Relaxed structures: Ru2Al3

Hydrostatic pressure was applied to Ru2Al3. The atoms and the lattice relaxed at each pressure.

Ru2Al3 (I4/mmm), at 2.5 GPa, relaxed in r2SCAN (VASP):
{"group": "I4/mmm", "cell": {"a": 3.066, "c": 14.195}, "sites": [["Al", "2a", 0, 0, 0], ["Al", "4e", 0, 0, 0.1942], ["Ru", "4e", 0, 0, 0.3941]]}

Ru2Al3 (I4/mmm), at 2.5 GPa, relaxed in PBEsol (VASP):
{"group": "I4/mmm", "cell": {"a": 3.062, "c": 14.181}, "sites": [["Al", "2a", 0, 0, 0], ["Al", "4e", 0, 0, 0.194], ["Ru", "4e", 0, 0, 0.3944]]}

Ru2Al3 (I4/mmm), at 2.5 GPa, relaxed in BEEF-vdW (VASP):
{"group": "I4/mmm", "cell": {"a": 3.093, "c": 14.284}, "sites": [["Al", "2a", 0, 0, 0], ["Al", "4e", 0, 0, 0.1947], ["Ru", "4e", 0, 0, 0.394]]}

Ru2Al3 (I4/mmm), at 5 GPa, relaxed in r2SCAN (VASP):
{"group": "I4/mmm", "cell": {"a": 3.055, "c": 14.132}, "sites": [["Al", "2a", 0, 0, 0], ["Al", "4e", 0, 0, 0.1945], ["Ru", "4e", 0, 0, 0.3941]]}

Ru2Al3 (I4/mmm), at 5 GPa, relaxed in PBEsol (VASP):
{"group": "I4/mmm", "cell": {"a": 3.05, "c": 14.116}, "sites": [["Al", "2a", 0, 0, 0], ["Al", "4e", 0, 0, 0.1943], ["Ru", "4e", 0, 0, 0.3944]]}

Ru2Al3 (I4/mmm), at 5 GPa, relaxed in BEEF-vdW (VASP):
{"group": "I4/mmm", "cell": {"a": 3.08, "c": 14.216}, "sites": [["Al", "2a", 0, 0, 0], ["Al", "4e", 0, 0, 0.195], ["Ru", "4e", 0, 0, 0.394]]}

Ru2Al3 (I4/mmm), at 7.5 GPa, relaxed in r2SCAN (VASP):
{"group": "I4/mmm", "cell": {"a": 3.044, "c": 14.073}, "sites": [["Al", "2a", 0, 0, 0], ["Al", "4e", 0, 0, 0.1947], ["Ru", "4e", 0, 0, 0.3941]]}

Ru2Al3 (I4/mmm), at 7.5 GPa, relaxed in PBEsol (VASP):
{"group": "I4/mmm", "cell": {"a": 3.04, "c": 14.055}, "sites": [["Al", "2a", 0, 0, 0], ["Al", "4e", 0, 0, 0.1945], ["Ru", "4e", 0, 0, 0.3944]]}

Ru2Al3 (I4/mmm), at 7.5 GPa, relaxed in BEEF-vdW (VASP):
{"group": "I4/mmm", "cell": {"a": 3.068, "c": 14.152}, "sites": [["Al", "2a", 0, 0, 0], ["Al", "4e", 0, 0, 0.1952], ["Ru", "4e", 0, 0, 0.394]]}
